Tetragonal Co4NiAl5 from first principles

The starting structure is that of CoAl (Pm-3m), with 1/5 of the Co replaced by Ni in one ordered arrangement.

Method
Structure relaxed by PBE in the program GPAW. Also run on that structure: TPSS (VASP). Relaxed separately: the machine-learned potential SevenNet-0 and PBEsol (VASP).

Computing times, on virtual CPUs of a shared server
Method | k-points | One run
PBE (GPAW) | 5×5×11 | 2.3 min on 8 CPUs
PBEsol (VASP) | 5×5×11 | not given
TPSS (VASP) | 5×5×11 | not given
SevenNet-0 | n/a | under 1 s on 1 CPU
One run is the wall time to compute the 10-atom cell from scratch, at fixed geometry with those k-points, plus any analysis of its bands, orbitals and charges, which differs between methods.

The density of states is a broadened average over interpolated bands, and can be 20% or more from the value at the Fermi level itself. Bulk Co4NiAl5 was computed with parallel spins. At its relaxed geometry under PBE, one antiparallel start ends within 15 meV per magnetic atom, so the true order is left open.

Properties
Property | Method and value
Formation energy (eV/atom) | PBE gives −0.589, SevenNet-0 gives −0.649
Spin moment per atom (μB) | PBE gives 0.11, TPSS gives 0.15, PBEsol gives 0.00
Volume per atom (Å³) | PBE gives 11.79, SevenNet-0 gives 11.71
Bulk modulus (GPa) | SevenNet-0 gives 182
Density of states at E_F (states/eV per atom) | PBE gives 0.55, TPSS gives 0.46, PBEsol gives 0.61

It has no band gap in PBE, and the states at the Fermi level are mainly Co d.

Stability
At 0 K, SevenNet-0 finds no imaginary vibration in a supercell of 20 atoms.

Structure
The crystal is tetragonal, P4/m (No. 83), with a = 6.418 Å, c = 2.862 Å. Its sites are Al 1a (0, 0, 0), 4j (0.196, 0.399, 0); Co 4k (0.300, 0.102, 1/2); Ni 1d (1/2, 1/2, 1/2).